Relaxed structures: PrRhNiSnSb

In PrRhNiSnSb, every Sn atom was replaced by Ge or Pb. Each began in the structure of PrRhNiSnSb, and the atoms and the lattice relaxed within its symmetry.

PrRhNiGeSb (P4/nmm), held on the lattice of PrRhNiSnSb, spin-polarized, relaxed in PBEsol (VASP):
{"group": "P4/nmm", "origin": 2, "cell": {"a": 4.312, "c": 10.563}, "sites": [["Ge", "2b", 0.25, 0.75, 0.5], ["Ni", "2c", 0.25, 0.25, 0.3911], ["Pr", "2c", 0.25, 0.25, 0.7286], ["Rh", "2a", 0.25, 0.75, 0], ["Sb", "2c", 0.25, 0.25, 0.1463]]}
